Relaxed structures: Zr3NbTe8

Sheets with different numbers of (0001) layers were taken from layered Zr3NbTe8, stacked as in the bulk. Each sheet stands free in vacuum, and its atoms and in-plane lattice relaxed.

Zr3NbTe8 (R-3m), relaxed in BEEF-vdW (VASP):
{"group": "R-3m", "cell": {"a": 7.806, "c": 21.877}, "sites": [["Nb", "3b", 0, 0, 0.5], ["Te", "6c", 0, 0, 0.2513], ["Te", "18h", 0.0067, 0.5034, 0.2497], ["Zr", "9d", 0, 0.5, 0.5]]}

A sheet of Zr3NbTe8 (R-3m), 1 layer, relaxed in r2SCAN+D3(BJ) (our DFT code):
12
Lattice="7.7954 0 0 -3.8977 6.7511 0 0 0 16.7109" pbc="T T F"
Te 3.898 4.501 6.534
Te 1.99 1.102 6.568
Te 5.806 1.102 6.568
Te 0 4.548 6.568
Zr 0 0 8.355
Nb 3.898 0 8.355
Zr -1.949 3.376 8.355
Zr 1.949 3.376 8.355
Te 3.898 2.203 10.143
Te -1.908 5.65 10.143
Te 1.908 5.65 10.143
Te 0 2.25 10.177

A sheet of Zr3NbTe8 (R-3m), 1 layer, relaxed in rVV10 (our DFT code):
12
Lattice="7.8543 0 0 -3.9271 6.802 0 0 0 16.7109" pbc="T T F"
Te 2.002 1.111 6.536
Te 5.852 1.111 6.536
Te 3.927 4.535 6.504
Te 0 4.579 6.536
Zr 0 0 8.355
Nb 3.927 0 8.355
Zr -1.964 3.401 8.355
Zr 1.964 3.401 8.355
Te 3.927 2.223 10.175
Te 0 2.267 10.207
Te -1.925 5.691 10.175
Te 1.925 5.691 10.175

A sheet of Zr3NbTe8 (R-3m), 1 layer, relaxed in BEEF-vdW (VASP):
12
Lattice="7.8103 0 0 -3.9052 6.7639 0 0 0 16.7109" pbc="T T F"
Te 1.992 1.104 6.54
Te 5.818 1.104 6.54
Te 3.905 4.509 6.506
Te 0 4.555 6.54
Zr 0 0 8.355
Nb 3.905 0 8.355
Zr -1.953 3.382 8.355
Zr 1.953 3.382 8.355
Te 3.905 2.209 10.17
Te 0 2.255 10.205
Te -1.913 5.659 10.17
Te 1.913 5.659 10.17

A sheet of Zr3NbTe8 (R-3m), 2 layers, relaxed in r2SCAN+D3(BJ) (our DFT code):
24
Lattice="7.783 0 0 -3.8915 6.7402 0 0 0 23.7485" pbc="T T F"
Te 3.891 4.494 6.538
Te 1.989 1.098 6.574
Te 5.794 1.098 6.574
Te 0 4.543 6.574
Zr 0 0.001 8.362
Nb 3.891 0 8.376
Zr -1.945 3.37 8.362
Zr 1.945 3.37 8.362
Te 0 2.247 10.184
Te 3.891 2.202 10.152
Te -1.907 5.639 10.152
Te 1.907 5.639 10.152
Te 0 0.044 13.596
Te 3.891 0 13.565
Te -1.907 3.348 13.596
Te 1.907 3.348 13.596
Nb 0 2.247 15.372
Zr 3.891 2.246 15.387
Zr -1.945 5.617 15.387
Zr 1.945 5.617 15.387
Te 1.903 1.148 17.174
Te 5.88 1.148 17.174
Te 0 4.444 17.174
Te 3.891 4.494 17.211

A sheet of Zr3NbTe8 (R-3m), 2 layers, relaxed in rVV10 (our DFT code):
24
Lattice="7.8503 0 0 -3.9252 6.7986 0 0 0 23.7485" pbc="T T F"
Te 2.004 1.109 6.532
Te 5.846 1.109 6.532
Te 3.925 4.532 6.496
Te 0 4.581 6.532
Zr 0 0.001 8.349
Zr -1.962 3.399 8.349
Zr 1.962 3.399 8.349
Nb 3.925 0 8.368
Te 3.925 2.226 10.174
Te 0 2.266 10.204
Te -1.928 5.686 10.174
Te 1.928 5.686 10.174
Te 3.925 0 13.545
Te 0 0.04 13.575
Te -1.928 3.379 13.575
Te 1.928 3.379 13.575
Nb 0 2.266 15.38
Zr 3.925 2.265 15.399
Zr -1.962 5.666 15.399
Zr 1.962 5.666 15.399
Te 1.921 1.157 17.216
Te 5.929 1.157 17.216
Te 0 4.484 17.216
Te 3.925 4.532 17.252

A sheet of Zr3NbTe8 (R-3m), 2 layers, relaxed in BEEF-vdW (VASP):
24
Lattice="7.807 0 0 -3.9035 6.761 0 0 0 23.7485" pbc="T T F"
Te 1.993 1.103 6.407
Te 5.814 1.103 6.407
Te 3.903 4.507 6.372
Te 0 4.555 6.407
Zr 0 0.001 8.223
Nb 3.903 0 8.233
Zr -1.951 3.38 8.223
Zr 1.951 3.38 8.223
Te 3.903 2.21 10.041
Te -1.914 5.656 10.041
Te 1.914 5.656 10.041
Te 0 2.254 10.074
Te 0 0.044 13.708
Te 3.903 0 13.674
Te -1.914 3.359 13.708
Te 1.914 3.359 13.708
Nb 0 2.254 15.515
Zr 3.903 2.253 15.525
Zr -1.951 5.635 15.525
Zr 1.951 5.635 15.525
Te 1.911 1.151 17.341
Te 5.896 1.151 17.341
Te 0 4.46 17.341
Te 3.903 4.507 17.377
